Relaxed structures: La2AsSb

In La2AsSb, every As atom was replaced by P or Bi. Each began in the structure of La2AsSb, and the atoms and the lattice relaxed within its symmetry.

La2AsSb (P4/mmm), relaxed in r2SCAN+rVV10 (our DFT code):
{"group": "P4/mmm", "cell": {"a": 4.499, "c": 6.367}, "sites": [["As", "1c", 0.5, 0.5, 0], ["La", "1a", 0, 0, 0], ["La", "1d", 0.5, 0.5, 0.5], ["Sb", "1b", 0, 0, 0.5]]}

La2AsSb (P4/mmm), relaxed in TM (VASP):
{"group": "P4/mmm", "cell": {"a": 4.469, "c": 6.324}, "sites": [["As", "1c", 0.5, 0.5, 0], ["La", "1a", 0, 0, 0], ["La", "1d", 0.5, 0.5, 0.5], ["Sb", "1b", 0, 0, 0.5]]}

La2AsSb (P4/mmm), relaxed in HSE06 (our DFT code):
{"group": "P4/mmm", "cell": {"a": 4.502, "c": 6.37}, "sites": [["As", "1c", 0.5, 0.5, 0], ["La", "1a", 0, 0, 0], ["La", "1d", 0.5, 0.5, 0.5], ["Sb", "1b", 0, 0, 0.5]]}

La2PSb (P4/mmm), relaxed in r2SCAN+rVV10 (our DFT code):
{"group": "P4/mmm", "cell": {"a": 4.459, "c": 6.314}, "sites": [["La", "1a", 0, 0, 0], ["La", "1d", 0.5, 0.5, 0.5], ["P", "1c", 0.5, 0.5, 0], ["Sb", "1b", 0, 0, 0.5]]}

La2PSb (P4/mmm), relaxed in TM (VASP):
{"group": "P4/mmm", "cell": {"a": 4.427, "c": 6.271}, "sites": [["La", "1a", 0, 0, 0], ["La", "1d", 0.5, 0.5, 0.5], ["P", "1c", 0.5, 0.5, 0], ["Sb", "1b", 0, 0, 0.5]]}

La2PSb (P4/mmm), relaxed in HSE06 (our DFT code):
{"group": "P4/mmm", "cell": {"a": 4.458, "c": 6.312}, "sites": [["La", "1a", 0, 0, 0], ["La", "1d", 0.5, 0.5, 0.5], ["P", "1c", 0.5, 0.5, 0], ["Sb", "1b", 0, 0, 0.5]]}

La2PSb (P4/mmm), relaxed in LDA (CP2K):
{"group": "P4/mmm", "cell": {"a": 4.382, "c": 6.201}, "sites": [["La", "1a", 0, 0, 0], ["La", "1d", 0.5, 0.5, 0.5], ["P", "1c", 0.5, 0.5, 0], ["Sb", "1b", 0, 0, 0.5]]}

La2BiSb (P4/mmm), relaxed in r2SCAN+rVV10 (our DFT code):
{"group": "P4/mmm", "cell": {"a": 4.652, "c": 6.577}, "sites": [["Bi", "1c", 0.5, 0.5, 0], ["La", "1a", 0, 0, 0], ["La", "1d", 0.5, 0.5, 0.5], ["Sb", "1b", 0, 0, 0.5]]}

La2BiSb (P4/mmm), relaxed in TM (VASP):
{"group": "P4/mmm", "cell": {"a": 4.619, "c": 6.529}, "sites": [["Bi", "1c", 0.5, 0.5, 0], ["La", "1a", 0, 0, 0], ["La", "1d", 0.5, 0.5, 0.5], ["Sb", "1b", 0, 0, 0.5]]}

La2BiSb (P4/mmm), relaxed in HSE06 (our DFT code):
{"group": "P4/mmm", "cell": {"a": 4.654, "c": 6.58}, "sites": [["Bi", "1c", 0.5, 0.5, 0], ["La", "1a", 0, 0, 0], ["La", "1d", 0.5, 0.5, 0.5], ["Sb", "1b", 0, 0, 0.5]]}

La2BiSb (P4/mmm), relaxed in LDA (CP2K):
{"group": "P4/mmm", "cell": {"a": 4.571, "c": 6.459}, "sites": [["Bi", "1c", 0.5, 0.5, 0], ["La", "1a", 0, 0, 0], ["La", "1d", 0.5, 0.5, 0.5], ["Sb", "1b", 0, 0, 0.5]]}

La2PSb (P4/mmm), held on the lattice of La2AsSb, relaxed in r2SCAN (our DFT code):
{"group": "P4/mmm", "cell": {"a": 4.519, "c": 6.396}, "sites": [["La", "1a", 0, 0, 0], ["La", "1d", 0.5, 0.5, 0.5], ["P", "1c", 0.5, 0.5, 0], ["Sb", "1b", 0, 0, 0.5]]}

La2PSb (P4/mmm), held on the lattice of La2AsSb, relaxed in PBEsol (our DFT code):
{"group": "P4/mmm", "cell": {"a": 4.448, "c": 6.293}, "sites": [["La", "1a", 0, 0, 0], ["La", "1d", 0.5, 0.5, 0.5], ["P", "1c", 0.5, 0.5, 0], ["Sb", "1b", 0, 0, 0.5]]}

La2PSb (P4/mmm), held on the lattice of La2AsSb, relaxed in r2SCAN+rVV10 (our DFT code):
{"group": "P4/mmm", "cell": {"a": 4.499, "c": 6.367}, "sites": [["La", "1a", 0, 0, 0], ["La", "1d", 0.5, 0.5, 0.5], ["P", "1c", 0.5, 0.5, 0], ["Sb", "1b", 0, 0, 0.5]]}

La2PSb (P4/mmm), held on the lattice of La2AsSb, relaxed in TM (VASP):
{"group": "P4/mmm", "cell": {"a": 4.469, "c": 6.324}, "sites": [["La", "1a", 0, 0, 0], ["La", "1d", 0.5, 0.5, 0.5], ["P", "1c", 0.5, 0.5, 0], ["Sb", "1b", 0, 0, 0.5]]}

La2PSb (P4/mmm), held on the lattice of La2AsSb, relaxed in HSE06 (our DFT code):
{"group": "P4/mmm", "cell": {"a": 4.502, "c": 6.37}, "sites": [["La", "1a", 0, 0, 0], ["La", "1d", 0.5, 0.5, 0.5], ["P", "1c", 0.5, 0.5, 0], ["Sb", "1b", 0, 0, 0.5]]}

La2PSb (P4/mmm), held on the lattice of La2AsSb, relaxed in LDA (CP2K):
{"group": "P4/mmm", "cell": {"a": 4.422, "c": 6.255}, "sites": [["La", "1a", 0, 0, 0], ["La", "1d", 0.5, 0.5, 0.5], ["P", "1c", 0.5, 0.5, 0], ["Sb", "1b", 0, 0, 0.5]]}
